Computed properties of NbSnS4 (P3m1)

NbSnS4 was derived from TiSnS4 (P3m1; itself made from SnS2 by substitution) by replacing Ti by Nb.

How was it computed?
The geometry is from PBE+D3(BJ) (VASP, 500 eV cutoff) under symmetry constraints.

Computing times, on virtual CPUs of a shared server
Method | k-points | One run
PBE+D3(BJ) (VASP) | 13×13×4 | 3 min on 1 CPU
r2SCAN (VASP) | 13×13×4 | 4.2 min on 2 CPUs
One run is the wall time to compute the 6-atom cell from scratch, at fixed geometry with those k-points, plus any analysis of its bands, orbitals and charges, which differs between methods.

The density of states is a broadened average over interpolated bands, and can be 20% or more from the value at the Fermi level itself. The formation energy's elemental references include the S8 molecule.

Where are the atoms?
The crystal is trigonal, P3m1 (No. 156), with a = 3.502 Å, c = 11.660 Å. Its sites are S 1c (2/3, 1/3, 0.2473), 1b (1/3, 2/3, 0.7449), 1a (0, 0, 0.0081), 1a (0, 0, 0.4998); Nb 1b (1/3, 2/3, 0.3735); Sn 1c (2/3, 1/3, 0.8764).

What does the calculation predict?
Method | Formation energy (eV/atom) | Volume per atom (Å³) | Density of states at E_F (states/eV per atom)
PBE+D3(BJ) | −0.777 | 20.64 | 0.38

It has no band gap in PBE+D3(BJ), and the states at the Fermi level are mainly Nb d.